Relaxed structures: TaN

In TaN, one Ta atom in 18 (6-fold site) was replaced by Na, Ru or Bi. All runs used one cell of 36 atoms, in which the atoms and the lattice relaxed.

Na substituting for Ta (6-fold site) in TaN (P-62m), 1 in 18, relaxed in r2SCAN (VASP):
{"group": "R3", "cell": {"a": 9.039, "c": 17.494}, "sites": [["N", "9b", 0.1956, 0.4569, 0.5031], ["N", "9b", 0.1967, 0.4569, 0.3304], ["N", "9b", 0.2019, 0.4623, 0.6669], ["N", "9b", 0.2022, 0.0745, 0.3335], ["N", "9b", 0.2033, 0.0748, 0.5005], ["N", "9b", 0.2034, 0.0737, 0.1655], ["Na", "3a", 0, 0, 0.75], ["Ta", "3a", 0, 0, 0.0821], ["Ta", "3a", 0, 0, 0.2495], ["Ta", "3a", 0, 0, 0.4178], ["Ta", "3a", 0, 0, 0.586], ["Ta", "3a", 0, 0, 0.9143], ["Ta", "9b", 0.0002, 0.331, 0.25], ["Ta", "9b", 0.0006, 0.3372, 0.0834], ["Ta", "9b", 0.0026, 0.6681, 0.3326], ["Ta", "9b", 0.003, 0.6688, 0.5007]]}

Na substituting for Ta (6-fold site) in TaN (P-62m), 1 in 18, relaxed in PBEsol (VASP):
{"group": "R3", "cell": {"a": 8.995, "c": 17.401}, "sites": [["N", "9b", 0.1956, 0.4574, 0.1698], ["N", "9b", 0.1968, 0.4575, 0.9971], ["N", "9b", 0.2016, 0.4627, 0.3335], ["N", "9b", 0.2017, 0.0735, 0.0002], ["N", "9b", 0.2029, 0.0729, 0.8322], ["N", "9b", 0.2029, 0.0739, 0.1672], ["Na", "3a", 0, 0, 0.4168], ["Ta", "3a", 0, 0, 0.0844], ["Ta", "3a", 0, 0, 0.2526], ["Ta", "3a", 0, 0, 0.5811], ["Ta", "3a", 0, 0, 0.7488], ["Ta", "3a", 0, 0, 0.9162], ["Ta", "9b", 0.0002, 0.3308, 0.9167], ["Ta", "9b", 0.0004, 0.3369, 0.75], ["Ta", "9b", 0.0025, 0.6681, 0.9994], ["Ta", "9b", 0.0029, 0.6686, 0.1672]]}

Ru substituting for Ta (6-fold site) in TaN (P-62m), 1 in 18, relaxed in r2SCAN (VASP) (doubtful: the cells may differ in a second way, such as a distortion that only some of them made, so their differences needn't come from the stated change):
36
Lattice="-2.6135 -4.5232 5.8198 5.2281 -0.0009 5.8196 -2.6159 4.5256 5.8206" pbc="T T T"
N -1.011 -1.751 2.929
Ta 0.021 0.005 2.925
N 2.06 -0.002 2.9
N -1.044 1.736 2.931
N -0.966 -1.796 5.778
Ta -0.007 -0.018 5.819
N 2.035 -0.022 5.823
N -1.014 1.766 5.818
Ta -0.024 -2.966 7.285
Ta 2.614 -1.519 7.301
Ru -3.267 -1.347 7.287
Ta -2.627 1.508 7.284
Ta 2.596 1.45 7.283
Ta 0.016 3.005 7.266
Ta -0.006 -0.022 8.74
N -1.011 1.764 8.719
N 1.596 2.747 8.739
N 1.604 -2.745 8.754
N -0.969 -1.8 8.785
N 2.038 -0.019 8.762
N -3.199 0.074 8.812
Ta -2.584 -1.508 10.139
Ta 0.015 -3.031 10.192
Ta -2.574 1.528 10.2
Ta 2.617 1.52 10.189
Ta 0.016 3.014 10.19
Ta 2.634 -1.517 10.251
N 1.573 -2.791 11.645
N -1.02 -1.782 11.631
Ta -5.205 0.008 11.647
N -3.16 0.005 11.65
Ta 0.006 0.01 11.623
N 2.024 0.07 11.577
N -1.009 1.78 11.658
N 1.605 2.774 11.656
Ta 0.007 0.017 14.589

Ru substituting for Ta (6-fold site) in TaN (P-62m), 1 in 18, relaxed in PBEsol (VASP) (doubtful: the cells may differ in a second way, such as a distortion that only some of them made, so their differences needn't come from the stated change):
36
Lattice="-2.6005 -4.5004 5.7851 5.2019 -0.0003 5.7853 -2.6021 4.5026 5.7861" pbc="T T T"
N -1.009 -1.747 2.913
Ta 0.022 0.005 2.906
N 2.058 -0.003 2.884
N -1.039 1.735 2.904
N -0.97 -1.789 5.749
Ta -0.007 -0.018 5.786
N 2.032 -0.023 5.788
N -1.01 1.763 5.781
Ta -0.025 -2.953 7.242
Ru -3.238 -1.337 7.243
Ta 2.581 1.442 7.24
Ta -2.611 1.498 7.241
Ta 0.017 2.991 7.223
Ta 2.601 -1.512 7.258
N 1.59 -2.725 8.703
N -0.972 -1.792 8.728
Ta -0.006 -0.022 8.686
N 2.035 -0.019 8.712
N -1.008 1.761 8.667
N 1.586 2.728 8.685
N -3.178 0.069 8.756
Ta 0.013 -3.015 10.133
Ta -2.573 -1.5 10.079
Ta -2.561 1.52 10.139
Ta 2.605 1.514 10.128
Ta 0.016 2.997 10.13
Ta 2.619 -1.511 10.191
N 2.02 0.065 11.513
N 1.565 -2.769 11.584
N -1.016 -1.778 11.563
Ta -5.178 0.008 11.58
N -3.137 0.004 11.579
Ta 0.006 0.01 11.553
N -1.009 1.777 11.589
N 1.595 2.755 11.587
Ta 0.006 0.017 14.503

Bi substituting for Ta (6-fold site) in TaN (P-62m), 1 in 18, relaxed in r2SCAN (VASP):
{"group": "R3", "cell": {"a": 9.097, "c": 17.728}, "sites": [["Bi", "3a", 0, 0, 0.7504], ["N", "9b", 0.1958, 0.4505, 0.5082], ["N", "9b", 0.1967, 0.4504, 0.3258], ["N", "9b", 0.2015, 0.0729, 0.3333], ["N", "9b", 0.2016, 0.4624, 0.6678], ["N", "9b", 0.2025, 0.0727, 0.1656], ["N", "9b", 0.2034, 0.463, 0.1662], ["Ta", "3a", 0, 0, 0.0833], ["Ta", "3a", 0, 0, 0.2493], ["Ta", "3a", 0, 0, 0.4165], ["Ta", "3a", 0, 0, 0.5808], ["Ta", "3a", 0, 0, 0.9199], ["Ta", "9b", 0.0004, 0.3299, 0.2499], ["Ta", "9b", 0.0019, 0.6686, 0.1671], ["Ta", "9b", 0.0028, 0.6688, 0.9996], ["Ta", "9b", 0.003, 0.3346, 0.0833]]}

Bi substituting for Ta (6-fold site) in TaN (P-62m), 1 in 18, relaxed in PBEsol (VASP):
{"group": "R3", "cell": {"a": 9.053, "c": 17.619}, "sites": [["Bi", "3a", 0, 0, 0.7504], ["N", "9b", 0.1958, 0.4509, 0.508], ["N", "9b", 0.1967, 0.4508, 0.3259], ["N", "9b", 0.2009, 0.0718, 0.3333], ["N", "9b", 0.2011, 0.4628, 0.6677], ["N", "9b", 0.202, 0.0718, 0.1655], ["N", "9b", 0.2028, 0.4635, 0.1662], ["Ta", "3a", 0, 0, 0.0832], ["Ta", "3a", 0, 0, 0.2493], ["Ta", "3a", 0, 0, 0.4166], ["Ta", "3a", 0, 0, 0.581], ["Ta", "3a", 0, 0, 0.9197], ["Ta", "9b", 0.0002, 0.6646, 0.8337], ["Ta", "9b", 0.0004, 0.3297, 0.2499], ["Ta", "9b", 0.0026, 0.3349, 0.0833], ["Ta", "9b", 0.0029, 0.6692, 0.9996]]}
